Relaxed structures: Sc2In

Films of Sc2In with (11-20) faces were cut to different thicknesses. Each has the bulk's composition, and bare surfaces. The in-plane lattice was held at the bulk's, and all atoms relaxed.

The (11-20) surface of Sc2In (P63/mmc), 5.0 Å film, relaxed in PBEsol (Quantum ESPRESSO):
12
Lattice="6.1969 0 0 0 8.639 0 0 0 15.4939" pbc="T T F"
Sc 1.549 1.234 6.216
Sc 4.648 7.405 6.216
In 4.648 1.698 6.589
In 1.549 6.941 6.589
Sc 0 4.32 6.829
Sc 3.098 4.32 6.829
Sc 0 0 8.665
Sc 3.098 0 8.665
In 1.549 2.622 8.905
In 4.648 6.017 8.905
Sc 4.648 3.086 9.278
Sc 1.549 5.553 9.278

The (11-20) surface of Sc2In (P63/mmc), 7.5 Å film, relaxed in PBEsol (Quantum ESPRESSO):
18
Lattice="6.1969 0 0 0 8.639 0 0 0 17.9878" pbc="T T F"
Sc 1.549 1.342 6.397
Sc 4.648 7.297 6.397
In 4.648 1.594 6.485
In 1.549 7.045 6.485
Sc 0 4.32 6.602
Sc 3.098 4.32 6.602
Sc 0 0 8.994
Sc 3.098 0 8.994
In 1.549 2.772 8.994
Sc 4.648 2.982 8.994
Sc 1.549 5.657 8.994
In 4.648 5.867 8.994
Sc 0 4.32 11.386
Sc 3.098 4.32 11.386
In 4.648 1.594 11.503
In 1.549 7.045 11.503
Sc 1.549 1.342 11.591
Sc 4.648 7.297 11.591

The (11-20) surface of Sc2In (P63/mmc), 10.0 Å film, relaxed in PBEsol (Quantum ESPRESSO):
24
Lattice="6.1969 0 0 0 8.639 0 0 0 20.4816" pbc="T T F"
Sc 1.549 1.366 6.353
Sc 4.648 7.273 6.353
In 4.648 1.603 6.524
In 1.549 7.036 6.524
Sc 0 4.32 6.592
Sc 3.098 4.32 6.592
Sc 0 0 8.864
Sc 3.098 0 8.864
In 1.549 2.828 8.937
In 4.648 5.811 8.937
Sc 4.648 2.958 9.087
Sc 1.549 5.681 9.087
Sc 1.549 1.362 11.394
Sc 4.648 7.277 11.394
In 4.648 1.492 11.545
In 1.549 7.147 11.545
Sc 0 4.32 11.618
Sc 3.098 4.32 11.618
Sc 0 0 13.89
Sc 3.098 0 13.89
In 1.549 2.717 13.958
In 4.648 5.922 13.958
Sc 4.648 2.953 14.129
Sc 1.549 5.686 14.129
